Orthorhombic YRuCu from first principles

YRuCu was derived from YRuNi (Imma) by replacing Ni by Cu.

The geometry is from r2SCAN (500 eV cutoff) under symmetry constraints. Values from the hybrid HSE06 follow a separate relaxation.

Computing times, on virtual CPUs of a shared Intel Xeon server
Method | k-points | One run
r2SCAN | 9×9×9 | 1.7 min on 1 CPU
r2SCAN+rVV10 | 9×9×9 | 1.8 min on 1 CPU
HSEsol | 7×7×7 | 2.3 min on 4 CPUs
HSE06 | 7×7×7 | 2 min on 4 CPUs
One run is the wall time to compute the 6-atom cell from scratch, at fixed geometry with those k-points, plus any analysis of its bands, orbitals and charges, which differs between methods.

The plasma energy is the unscreened one, from the bands' slopes on the Fermi surface, which was sampled on a fine grid of its own, and not on the k-mesh. It is not the plasmon's energy, which is shifted by transitions between bands. Among metals that have been measured, Drude fits to optical data mostly come within 10% of such values for simple and noble metals. They are up to about 40% lower for transition metals and their compounds, and lower still for strongly correlated ones. The mean over directions is a root mean square. The resistivity is only the part that phonons cause in a perfect, ordered crystal, by the Boltzmann equation with harmonic phonons and no thermal expansion. In tests, half of 74 compounds measured 1.1 to 2 times r2SCAN's value, or 1.2 to 2.1 times PBEsol's, in part from their defects. A quarter measured more, carbides often several times as much, and a few about a third less than was computed. The mean over directions is the inverse of the mean conductivity, and is near a polycrystal's value. HSE06 tends to make a metal's bands too wide and its moments too large, so a GGA is often nearer to measurement.

The crystal is orthorhombic (Imma). Its primitive cell in extended XYZ format, in Å:
6
Lattice="-2.573 2.5424 3.8909 2.573 -2.5424 3.8909 2.573 2.5424 -3.8909" pbc="T T T"
Cu 0 2.542 0
Cu 0 0 0
Y 2.573 1.271 0.953
Y 0 1.271 2.938
Ru 1.286 -1.271 1.945
Ru 1.286 1.271 -1.945

Property | Method and value
Formation energy (eV/atom) | r2SCAN gives −0.299, HSE06 gives −0.307
Volume per atom (Å³) | r2SCAN gives 16.97, HSE06 gives 17.09
Resistivity from phonons at 300 K (mean over directions), in μΩ cm | r2SCAN gives 24.8
Drude plasma energy (mean over directions), in eV | r2SCAN gives 4.27

It has no band gap in r2SCAN. It has none in HSEsol or HSE06 either.

At 0 K, r2SCAN finds no imaginary vibration in a supercell of 48 atoms.